Relaxed structures: NiHfO3

In NiHfO3, every Ni atom was replaced by Fe, Co or Pd. Each began in the structure of NiHfO3, and the atoms and the lattice relaxed within its symmetry.

FeHfO3 (R-3), spin-polarized, relaxed in PBE:
{"group": "R-3", "cell": {"a": 5.378, "c": 14.232}, "sites": [["Fe", "6c", 0, 0, 0.3532], ["Hf", "6c", 0, 0, 0.1477], ["O", "18f", 0.0078, 0.6986, 0.7518]]}

PdHfO3 (R-3), held on the lattice of NiHfO3, relaxed in PBE:
{"group": "R-3", "cell": {"a": 5.341, "c": 13.987}, "sites": [["Hf", "6c", 0, 0, 0.144], ["O", "18f", 0.0093, 0.3073, 0.7546], ["Pd", "6c", 0, 0, 0.352]]}
